Relaxed structures: Nb3Sn

In Nb3Sn, one Sn atom in 8 was replaced by Cd, Pb or Bi. All runs used one cell of 32 atoms, in which the atoms and the lattice relaxed.

Cd substituting for Sn in Nb3Sn (Pm-3n), 1 in 8, relaxed in PBEsol:
{"group": "Im-3", "cell": {"a": 10.512}, "sites": [["Cd", "2a", 0, 0, 0], ["Nb", "24g", 0, 0.1251, 0.251], ["Nb", "24g", 0, 0.3734, 0.2495], ["Sn", "6b", 0, 0, 0.5], ["Sn", "8c", 0.25, 0.25, 0.25]]}

Pb substituting for Sn in Nb3Sn (Pm-3n), 1 in 8, relaxed in PBEsol:
{"group": "Im-3", "cell": {"a": 10.53}, "sites": [["Nb", "24g", 0, 0.1263, 0.2525], ["Nb", "24g", 0, 0.3741, 0.25], ["Pb", "2a", 0, 0, 0], ["Sn", "6b", 0, 0, 0.5], ["Sn", "8c", 0.25, 0.25, 0.25]]}

Bi substituting for Sn in Nb3Sn (Pm-3n), 1 in 8, relaxed in PBEsol:
{"group": "Im-3", "cell": {"a": 10.532}, "sites": [["Bi", "2a", 0, 0, 0], ["Nb", "24g", 0, 0.1259, 0.2527], ["Nb", "24g", 0, 0.3752, 0.2502], ["Sn", "6b", 0, 0, 0.5], ["Sn", "8c", 0.25, 0.25, 0.25]]}
